Relaxed structures: Ni2CuAl4

In Ni2CuAl4, every Ni atom was replaced by Co, Rh, Ag or Pt. Each began in the structure of Ni2CuAl4, and the atoms and the lattice relaxed within its symmetry.

Ni2CuAl4 (R-3m), relaxed in PBEsol (VASP):
{"group": "R-3m", "cell": {"a": 4.058, "c": 19.566}, "sites": [["Al", "6c", 0, 0, 0.1298], ["Al", "6c", 0, 0, 0.3826], ["Cu", "3a", 0, 0, 0], ["Ni", "6c", 0, 0, 0.2532]]}

Rh2CuAl4 (R-3m), relaxed in PBEsol (VASP):
{"group": "R-3m", "cell": {"a": 4.191, "c": 19.813}, "sites": [["Al", "6c", 0, 0, 0.1309], ["Al", "6c", 0, 0, 0.3877], ["Cu", "3a", 0, 0, 0], ["Rh", "6c", 0, 0, 0.2575]]}

Ag2CuAl4 (R-3m), unstable to distortion according to a learned potential, relaxed in PBEsol (VASP):
{"group": "R-3m", "cell": {"a": 4.295, "c": 21.168}, "sites": [["Ag", "6c", 0, 0, 0.2492], ["Al", "6c", 0, 0, 0.1276], ["Al", "6c", 0, 0, 0.3776], ["Cu", "3a", 0, 0, 0]]}

Ag2CuAl4 (R-3m), held on the lattice of Ni2CuAl4, relaxed in r2SCAN (VASP):
{"group": "R-3m", "cell": {"a": 4.057, "c": 19.585}, "sites": [["Ag", "6c", 0, 0, 0.25], ["Al", "6c", 0, 0, 0.1276], ["Al", "6c", 0, 0, 0.3798], ["Cu", "3a", 0, 0, 0]]}

Ag2CuAl4 (R-3m), held on the lattice of Ni2CuAl4, relaxed in PBEsol (VASP):
{"group": "R-3m", "cell": {"a": 4.058, "c": 19.566}, "sites": [["Ag", "6c", 0, 0, 0.2505], ["Al", "6c", 0, 0, 0.1278], ["Al", "6c", 0, 0, 0.3804], ["Cu", "3a", 0, 0, 0]]}
